Relaxed structures: Ba2Ag

In Ba2Ag, every Ba atom was replaced by Ca, Sr or La. Each began in the structure of Ba2Ag, and the atoms and the lattice relaxed within its symmetry.

Ba2Ag (I4/mmm), relaxed in BEEF-vdW (VASP):
{"group": "I4/mmm", "cell": {"a": 4.205, "c": 15.121}, "sites": [["Ag", "2a", 0, 0, 0], ["Ba", "4e", 0, 0, 0.369]]}

Ba2Ag (I4/mmm), relaxed in LDA (GPAW):
{"group": "I4/mmm", "cell": {"a": 3.99, "c": 14.441}, "sites": [["Ag", "2a", 0, 0, 0], ["Ba", "4e", 0, 0, 0.3713]]}

Ba2Ag (I4/mmm), relaxed in r2SCAN+D4 (VASP):
{"group": "I4/mmm", "cell": {"a": 4.117, "c": 15.216}, "sites": [["Ag", "2a", 0, 0, 0], ["Ba", "4e", 0, 0, 0.373]]}

Ba2Ag (I4/mmm), relaxed in BLYP (SIESTA) (doubtful: it relaxed to a cell whose proportions differ from the given one's by over 8%):
{"group": "I4/mmm", "cell": {"a": 4.215, "c": 14.387}, "sites": [["Ag", "2a", 0, 0, 0], ["Ba", "4e", 0, 0, 0.3666]]}

Ca2Ag (I4/mmm), relaxed in BEEF-vdW (VASP):
{"group": "I4/mmm", "cell": {"a": 3.8, "c": 13.367}, "sites": [["Ag", "2a", 0, 0, 0], ["Ca", "4e", 0, 0, 0.3607]]}

Ca2Ag (I4/mmm), relaxed in LDA (GPAW):
{"group": "I4/mmm", "cell": {"a": 3.602, "c": 12.887}, "sites": [["Ag", "2a", 0, 0, 0], ["Ca", "4e", 0, 0, 0.3647]]}

Ca2Ag (I4/mmm), relaxed in r2SCAN+D4 (VASP):
{"group": "I4/mmm", "cell": {"a": 3.707, "c": 13.3}, "sites": [["Ag", "2a", 0, 0, 0], ["Ca", "4e", 0, 0, 0.3644]]}

Ca2Ag (I4/mmm), relaxed in BLYP (SIESTA):
{"group": "I4/mmm", "cell": {"a": 3.733, "c": 13.318}, "sites": [["Ag", "2a", 0, 0, 0], ["Ca", "4e", 0, 0, 0.362]]}

Sr2Ag (I4/mmm), relaxed in r2SCAN (our DFT code):
{"group": "I4/mmm", "cell": {"a": 3.96, "c": 14.417}, "sites": [["Ag", "2a", 0, 0, 0], ["Sr", "4e", 0, 0, 0.3689]]}

Sr2Ag (I4/mmm), relaxed in PBEsol (our DFT code):
{"group": "I4/mmm", "cell": {"a": 3.9, "c": 14.084}, "sites": [["Ag", "2a", 0, 0, 0], ["Sr", "4e", 0, 0, 0.368]]}

Sr2Ag (I4/mmm), relaxed in LDA (GPAW):
{"group": "I4/mmm", "cell": {"a": 3.826, "c": 13.843}, "sites": [["Ag", "2a", 0, 0, 0], ["Sr", "4e", 0, 0, 0.3681]]}

Sr2Ag (I4/mmm), relaxed in r2SCAN+D4 (VASP):
{"group": "I4/mmm", "cell": {"a": 3.948, "c": 14.369}, "sites": [["Ag", "2a", 0, 0, 0], ["Sr", "4e", 0, 0, 0.3687]]}

Sr2Ag (I4/mmm), relaxed in BLYP (SIESTA):
{"group": "I4/mmm", "cell": {"a": 4.013, "c": 14.073}, "sites": [["Ag", "2a", 0, 0, 0], ["Sr", "4e", 0, 0, 0.3644]]}

La2Ag (I4/mmm), relaxed in r2SCAN (our DFT code) (doubtful: two programs disagree under PBEsol):
{"group": "I4/mmm", "cell": {"a": 3.865, "c": 12.299}, "sites": [["Ag", "2a", 0, 0, 0], ["La", "4e", 0, 0, 0.3511]]}

La2Ag (I4/mmm), relaxed in PBEsol (our DFT code) (doubtful: two programs disagree under PBEsol):
{"group": "I4/mmm", "cell": {"a": 3.797, "c": 11.682}, "sites": [["Ag", "2a", 0, 0, 0], ["La", "4e", 0, 0, 0.3474]]}

La2Ag (I4/mmm), relaxed in r2SCAN+D4 (VASP):
{"group": "I4/mmm", "cell": {"a": 3.852, "c": 12.126}, "sites": [["Ag", "2a", 0, 0, 0], ["La", "4e", 0, 0, 0.3501]]}

La2Ag (I4/mmm), relaxed in BLYP (SIESTA):
{"group": "I4/mmm", "cell": {"a": 3.909, "c": 12.946}, "sites": [["Ag", "2a", 0, 0, 0], ["La", "4e", 0, 0, 0.3532]]}

Sr2Ag (I4/mmm), held on the lattice of Ba2Ag, relaxed in r2SCAN (our DFT code):
{"group": "I4/mmm", "cell": {"a": 4.14, "c": 15.31}, "sites": [["Ag", "2a", 0, 0, 0], ["Sr", "4e", 0, 0, 0.3738]]}

Sr2Ag (I4/mmm), held on the lattice of Ba2Ag, relaxed in PBEsol (our DFT code):
{"group": "I4/mmm", "cell": {"a": 4.048, "c": 14.714}, "sites": [["Ag", "2a", 0, 0, 0], ["Sr", "4e", 0, 0, 0.3716]]}

Sr2Ag (I4/mmm), held on the lattice of Ba2Ag, relaxed in LDA (GPAW):
{"group": "I4/mmm", "cell": {"a": 3.99, "c": 14.441}, "sites": [["Ag", "2a", 0, 0, 0], ["Sr", "4e", 0, 0, 0.3721]]}

Sr2Ag (I4/mmm), held on the lattice of Ba2Ag, relaxed in r2SCAN+D4 (VASP):
{"group": "I4/mmm", "cell": {"a": 4.117, "c": 15.213}, "sites": [["Ag", "2a", 0, 0, 0], ["Sr", "4e", 0, 0, 0.373]]}

Sr2Ag (I4/mmm), held on the lattice of Ba2Ag, relaxed in BLYP (SIESTA) (doubtful: it relaxed to a cell whose proportions differ from the given one's by over 8%):
{"group": "I4/mmm", "cell": {"a": 4.215, "c": 14.386}, "sites": [["Ag", "2a", 0, 0, 0], ["Sr", "4e", 0, 0, 0.3658]]}
